Relaxed structures: SrCaGe

In SrCaGe, a fraction x of the Ge atoms was replaced by Si. Every composition used one cell of 12 atoms with 4 of these sites, and the atoms and the lattice relaxed.

SrCaGe (P4/nmm), relaxed in PBEsol (Quantum ESPRESSO):
{"group": "P4/nmm", "origin": 2, "cell": {"a": 4.892, "c": 7.678}, "sites": [["Ca", "2a", 0.25, 0.75, 0], ["Ge", "2c", 0.25, 0.25, 0.2295], ["Sr", "2c", 0.25, 0.25, 0.6339]]}

SrCaGe (P4/nmm), relaxed in optPBE-vdW (VASP):
{"group": "P4/nmm", "origin": 2, "cell": {"a": 4.95, "c": 7.783}, "sites": [["Ca", "2a", 0.25, 0.75, 0], ["Ge", "2c", 0.25, 0.25, 0.2297], ["Sr", "2c", 0.25, 0.25, 0.634]]}

Sr4Ca4SiGe3 (I4mm), relaxed in PBEsol (Quantum ESPRESSO):
{"group": "I4mm", "cell": {"a": 6.906, "c": 15.356}, "sites": [["Ca", "8c", 0.2497, 0.2497, 0.2498], ["Ge", "2a", 0, 0, 0.635], ["Ge", "4b", 0, 0.5, 0.3649], ["Si", "2a", 0, 0, 0.1356], ["Sr", "2a", 0, 0, 0.4329], ["Sr", "2a", 0, 0, 0.9333], ["Sr", "4b", 0, 0.5, 0.0671]]}

Sr4Ca4SiGe3 (I4mm), relaxed in optPBE-vdW (VASP):
{"group": "I4mm", "cell": {"a": 6.987, "c": 15.557}, "sites": [["Ca", "8c", 0.2497, 0.2497, 0.2498], ["Ge", "2a", 0, 0, 0.6349], ["Ge", "4b", 0, 0.5, 0.365], ["Si", "2a", 0, 0, 0.1356], ["Sr", "2a", 0, 0, 0.4328], ["Sr", "2a", 0, 0, 0.9333], ["Sr", "4b", 0, 0.5, 0.0672]]}

Sr2Ca2SiGe (Imma), relaxed in PBEsol (Quantum ESPRESSO):
{"group": "Imma", "cell": {"a": 6.895, "b": 6.895, "c": 15.353}, "sites": [["Ca", "8g", 0.25, 0.0005, 0.25], ["Ge", "4e", 0, 0.25, 0.8652], ["Si", "4e", 0, 0.25, 0.3645], ["Sr", "4e", 0, 0.25, 0.0673], ["Sr", "4e", 0, 0.25, 0.5669]]}

Sr2Ca2SiGe (Imma), relaxed in optPBE-vdW (VASP):
{"group": "Imma", "cell": {"a": 6.974, "b": 6.975, "c": 15.549}, "sites": [["Ca", "8g", 0.25, 0.0006, 0.25], ["Ge", "4e", 0, 0.25, 0.8653], ["Si", "4e", 0, 0.25, 0.3645], ["Sr", "4e", 0, 0.25, 0.0674], ["Sr", "4e", 0, 0.25, 0.5669]]}

Sr4Ca4Si3Ge (I4mm), relaxed in PBEsol (Quantum ESPRESSO):
{"group": "I4mm", "cell": {"a": 6.884, "c": 15.351}, "sites": [["Ca", "8c", 0.2497, 0.2497, 0.2502], ["Ge", "2a", 0, 0, 0.6347], ["Si", "2a", 0, 0, 0.1353], ["Si", "4b", 0, 0.5, 0.3648], ["Sr", "2a", 0, 0, 0.4326], ["Sr", "2a", 0, 0, 0.9329], ["Sr", "4b", 0, 0.5, 0.0671]]}

Sr4Ca4Si3Ge (I4mm), relaxed in optPBE-vdW (VASP):
{"group": "I4mm", "cell": {"a": 6.962, "c": 15.541}, "sites": [["Ca", "8c", 0.2497, 0.2497, 0.2502], ["Ge", "2a", 0, 0, 0.6346], ["Si", "2a", 0, 0, 0.1354], ["Si", "4b", 0, 0.5, 0.3648], ["Sr", "2a", 0, 0, 0.4324], ["Sr", "2a", 0, 0, 0.9329], ["Sr", "4b", 0, 0.5, 0.067]]}

SrCaSi (P4/nmm), relaxed in r2SCAN (VASP):
{"group": "P4/nmm", "origin": 2, "cell": {"a": 4.932, "c": 7.746}, "sites": [["Ca", "2a", 0.25, 0.75, 0], ["Si", "2c", 0.25, 0.25, 0.2282], ["Sr", "2c", 0.25, 0.25, 0.6339]]}

SrCaSi (P4/nmm), relaxed in PBEsol (Quantum ESPRESSO):
{"group": "P4/nmm", "origin": 2, "cell": {"a": 4.86, "c": 7.674}, "sites": [["Ca", "2a", 0.25, 0.75, 0], ["Si", "2c", 0.25, 0.25, 0.2299], ["Sr", "2c", 0.25, 0.25, 0.6345]]}

SrCaSi (P4/nmm), relaxed in optPBE-vdW (VASP):
{"group": "P4/nmm", "origin": 2, "cell": {"a": 4.914, "c": 7.766}, "sites": [["Ca", "2a", 0.25, 0.75, 0], ["Si", "2c", 0.25, 0.25, 0.2298], ["Sr", "2c", 0.25, 0.25, 0.6345]]}
